Relaxed structures: Mg3CdZn2O6

One point defect at a time was put into Mg3CdZn2O6: Mg vacancy (site 1 of 3); Cd-on-Mg antisite (site 1 of 3); Zn vacancy (site 2 of 2). The perfect cell has 24 atoms. Its lattice was held, and the atoms relaxed.

Mg3CdZn2O6 (Pm), relaxed in PBE (VASP):
{"group": "Pm", "cell": {"a": 5.765, "b": 3.317, "c": 8.146, "beta": 90.05}, "sites": [["Cd", "1b", 0.1652, 0.5, 0.3291], ["Mg", "1a", 0.6689, 0, 0.3352], ["Mg", "1a", 0.9938, 0, 0.9903], ["Mg", "1b", 0.5035, 0.5, 0.0023], ["O", "1a", 0.3608, 0, 0.4343], ["O", "1a", 0.6678, 0, 0.0865], ["O", "1a", 0.997, 0, 0.7451], ["O", "1b", 0.1644, 0.5, 0.0569], ["O", "1b", 0.504, 0.5, 0.759], ["O", "1b", 0.8094, 0.5, 0.4197], ["Zn", "1a", 0.3367, 0, 0.6769], ["Zn", "1b", 0.8286, 0.5, 0.6647]]}

A neutral Mg vacancy (site 1 of 3) in Mg3CdZn2O6 (Pm), 24-atom cell, spin-polarized, relaxed in PBE (VASP):
23
Lattice="0 -6.6341 0 5.7646 -3.3171 0.0027 0.0038 3.3171 8.1458" pbc="T T T"
O 4.69 -8.079 0.533
O 4.69 -5.189 0.533
O 1.901 -3.317 0.683
O 2.21 -6.634 0.854
Cd 4.824 -8.302 2.67
Cd 4.824 -4.967 2.67
Mg 1.91 -3.317 2.709
Mg 1.955 0 2.806
O 1.109 -4.974 3.415
O 1.109 -1.66 3.415
O 3.687 -3.317 3.531
O 3.742 -6.634 3.6
Zn 0.977 -4.96 5.409
Zn 0.977 -1.674 5.409
Zn 3.817 -3.317 5.507
Zn 3.83 0 5.564
O 5.764 -6.634 5.901
O 0.019 0 6.026
O 2.842 -4.975 6.167
O 2.842 -1.659 6.167
Mg 0.075 0 8.007
Mg 2.813 -1.65 8.14
Mg 2.813 1.65 8.14

A neutral Cd-on-Mg antisite (site 1 of 3) in Mg3CdZn2O6 (Pm), 24-atom cell, relaxed in PBE (VASP):
24
Lattice="0 -6.6341 0 5.7646 -3.3171 0.0027 0.0038 3.3171 8.1458" pbc="T T T"
Mg 2.869 -4.972 0.029
Mg 2.869 -1.662 0.029
O 4.758 -8.168 0.536
O 4.758 -5.1 0.536
O 1.927 -3.317 0.697
O 2.083 -6.634 0.772
Cd 4.795 -8.279 2.735
Cd 4.795 -4.99 2.735
Mg 1.908 -3.317 2.72
Mg 1.918 0 2.739
O 1.103 -4.981 3.385
O 1.103 -1.653 3.385
O 3.656 -6.634 3.573
O 3.67 -3.317 3.56
Zn 1.005 -5 5.371
Zn 1.005 -1.634 5.371
Zn 3.821 -3.317 5.531
Zn 3.781 0 5.521
O 0.006 -3.317 5.843
O 0.023 0 6.065
O 2.847 -4.971 6.197
O 2.847 -1.663 6.197
Cd 0.08 -3.317 8.04
Mg 0.06 0 8.065

A neutral Zn vacancy (site 2 of 2) in Mg3CdZn2O6 (Pm), 24-atom cell, spin-polarized, relaxed in PBE (VASP):
23
Lattice="0 -6.6341 0 5.7646 -3.3171 0.0027 0.0038 3.3171 8.1458" pbc="T T T"
Mg 2.854 -4.976 0.013
Mg 2.89 -1.659 0.044
O 4.809 -4.976 0.463
O 4.822 -8.293 0.569
O 1.929 -6.651 0.668
O 1.929 -3.3 0.668
Cd 4.792 -4.976 2.686
Mg 1.938 -3.284 2.698
Mg 1.938 -0.033 2.698
Cd 4.875 -8.293 2.801
O 1.17 -4.976 3.155
O 1.092 -1.659 3.398
O 3.685 -6.642 3.548
O 3.685 -3.309 3.548
Zn 0.984 -1.659 5.381
Zn 3.791 -3.323 5.51
Zn 3.791 0.006 5.51
O 5.655 -6.434 6.132
O 5.655 -3.517 6.132
O 3.029 -4.976 6.227
O 2.846 -1.659 6.159
Mg 0.036 -3.31 8.107
Mg 0.036 -0.007 8.107
